Tetragonal Y2RuAlO6 from first principles

Y2RuAlO6 was modelled from La2TiAlO6 (P4/mmm; itself made from LaAlO3 by substitution) by replacing Ti by Fe, then replacing Fe by Ru, then replacing La by Y.

The geometry is from PBEsol (VASP, 520 eV cutoff) under symmetry constraints. Single-point runs followed with r2SCAN (VASP). Values from the machine-learned potential MACE-MPA-0 follow a separate relaxation.

Computing times, on virtual CPUs of a shared server
Method | k-points | One run
PBEsol (VASP) | 8×8×4 | 2.1 min on 8 CPUs
r2SCAN (VASP) | 8×8×4 | 11 min on 4 CPUs
MACE-MPA-0 | n/a | under 1 s on 1 CPU
One run is the wall time to compute the 10-atom cell from scratch, at fixed geometry with those k-points, plus any analysis of its bands, orbitals and charges, which differs between methods.

A machine-learned potential finds that this structure, once disturbed, distorts and gains at least 293 meV per atom. The density of states is a broadened average over interpolated bands, and can be 20% or more from the value at the Fermi level itself. PBEsol often misses the gap of magnetic compounds like this one. The spins were started parallel, and another order may lie lower.

{"space_group": "P4/mmm (No. 123)", "abc_angstrom": [3.786, 3.786, 7.552], "angles": [90, 90, 90], "sites": [["O", "2f", 0, 0.5, 0], ["O", "2g", 0, 0, 0.2392], ["O", "2e", 0, 0.5, 0.5], ["Al", "1a", 0, 0, 0], ["Ru", "1b", 0, 0, 0.5], ["Y", "2h", 0.5, 0.5, 0.2436]]}

At 0 K, MACE-MPA-0 finds it unstable, with imaginary vibration at the zone centre (down to 127i cm⁻¹).

Formation energy (eV/atom): PBEsol gives −2.566, MACE-MPA-0 gives −2.572
Spin moment per atom (μB): PBEsol gives 0.05, r2SCAN gives 0.10
Volume per atom (Å³): PBEsol gives 10.82, MACE-MPA-0 gives 11.33
Density of states at E_F (states/eV per atom): PBEsol gives 0.34, r2SCAN gives 0.15

It has no band gap in PBEsol, and the states at the Fermi level are mainly Ru d.